Computed properties of CoPt4Fe3 (I4/mmm)

CoPt4Fe3 was derived from CoPt4Cu3 (I4/mmm) by replacing Cu by Fe.

PBEsol: plane-wave DFT (our DFT code), gave the structure
HSE06: hybrid DFT (our DFT code), at the PBEsol geometry
PET-OMat-S: machine-learned potential, relaxed for itself

Computing times, on virtual CPUs of a shared AMD EPYC server
Method | k-points | One run
PBEsol (our DFT code) | 9×9×3 | 2.3 min on 1 CPU
r2SCAN (our DFT code) | 9×9×3 | 87 s on 2 CPUs
HSE06 (our DFT code) | 9×9×3 | 3.3 min on 16 CPUs
PET-OMat-S | n/a | under 1 s on 1 CPU
PBEsol+DMFT (w2dynamics) | 10×10×10 | not given
One run is the wall time to compute the 16-atom cell from scratch, at fixed geometry with those k-points, plus any analysis of its bands, orbitals and charges, which differs between methods. DMFT's k-points and times are for primitive cells, which can have fewer atoms, and one run covers its bands and all the iterations of its loop.

HSE06 tends to make a metal's bands too wide and its moments too large, so a GGA is often nearer to measurement. The density of states is a broadened average over interpolated bands, and can be 20% or more from the value at the Fermi level itself. Bulk CoPt4Fe3 was computed with one antiparallel order, which can lower its symmetry. At its relaxed geometry under PBEsol, the parallel order ends about 45 meV per magnetic atom lower, so the moment, gap and stability given are not the ground state's.

Property | Method and value
Formation energy (eV/atom) | PET-OMat-S gives −0.212
Spin moment per atom (μB) | HSE06 gives 1.41
Volume per atom (Å³) | PET-OMat-S gives 13.85
Bulk modulus (GPa) | PET-OMat-S gives 172
Density of states within 0.4 eV of E_F (states/eV per atom) | HSE06 gives 0.28
Shear modulus (GPa) | PET-OMat-S gives 90

SOGGA in the program VASP disagrees on the density of states within 0.4 eV of E_F, giving 1.11 states/eV per atom. r2SCAN in our DFT code disagrees on the density of states within 0.4 eV of E_F, giving 0.58 states/eV per atom. PBEsol in the program GPAW has no result, as it didn't converge within the allowed steps. Dynamical mean-field theory (PBEsol+DMFT in w2dynamics; U = 7.3 eV and J = 0.88 eV on Co d; U = 6.6 eV and J = 0.82 eV on Fe d) describes the paramagnet at 600 K. Such results depend on U and J. The paramagnet is a bad metal, in which d electrons of Fe scatter too strongly to form quasiparticles, so it has no mass enhancement. It has unscreened d moments of up to 2.7 μB.

At 0 K, PBEsol finds no imaginary vibration at the zone centre.

{"space_group": "I4/mmm (No. 139)", "abc_angstrom": [3.783, 3.783, 14.874], "angles": [90, 90, 90], "sites": [["Co", "2a", 0, 0, 0], ["Fe", "2b", 0, 0, 0.5], ["Fe", "4e", 0, 0, 0.2502], ["Pt", "8g", 0, 0.5, 0.1244]]}